Relaxed structures: Zn3S2Te

In Zn3S2Te, every Zn atom was replaced by Cd or Hg. Each began in the structure of Zn3S2Te, and the atoms and the lattice relaxed within its symmetry.

Zn3S2Te (I-4m2), relaxed in LDA (GPAW):
{"group": "I-4m2", "cell": {"a": 3.919, "c": 16.424}, "sites": [["S", "4f", 0, 0.5, 0.5758], ["Te", "2c", 0, 0.5, 0.25], ["Zn", "2a", 0, 0, 0], ["Zn", "4e", 0, 0, 0.3481]]}

Cd3S2Te (I-4m2), relaxed in r2SCAN (VASP):
{"group": "I-4m2", "cell": {"a": 4.343, "c": 18.1}, "sites": [["Cd", "2a", 0, 0, 0], ["Cd", "4e", 0, 0, 0.3473], ["S", "4f", 0, 0.5, 0.5759], ["Te", "2c", 0, 0.5, 0.25]]}

Cd3S2Te (I-4m2), relaxed in PBEsol (VASP):
{"group": "I-4m2", "cell": {"a": 4.298, "c": 17.987}, "sites": [["Cd", "2a", 0, 0, 0], ["Cd", "4e", 0, 0, 0.3473], ["S", "4f", 0, 0.5, 0.576], ["Te", "2c", 0, 0.5, 0.25]]}

Cd3S2Te (I-4m2), relaxed in LDA (GPAW):
{"group": "I-4m2", "cell": {"a": 4.236, "c": 17.708}, "sites": [["Cd", "2a", 0, 0, 0], ["Cd", "4e", 0, 0, 0.3471], ["S", "4f", 0, 0.5, 0.5761], ["Te", "2c", 0, 0.5, 0.25]]}

Hg3S2Te (I-4m2), relaxed in r2SCAN (VASP):
{"group": "I-4m2", "cell": {"a": 4.376, "c": 18.241}, "sites": [["Hg", "2a", 0, 0, 0], ["Hg", "4e", 0, 0, 0.3464], ["S", "4f", 0, 0.5, 0.5762], ["Te", "2c", 0, 0.5, 0.25]]}

Hg3S2Te (I-4m2), relaxed in PBEsol (VASP):
{"group": "I-4m2", "cell": {"a": 4.332, "c": 18.135}, "sites": [["Hg", "2a", 0, 0, 0], ["Hg", "4e", 0, 0, 0.3464], ["S", "4f", 0, 0.5, 0.5763], ["Te", "2c", 0, 0.5, 0.25]]}
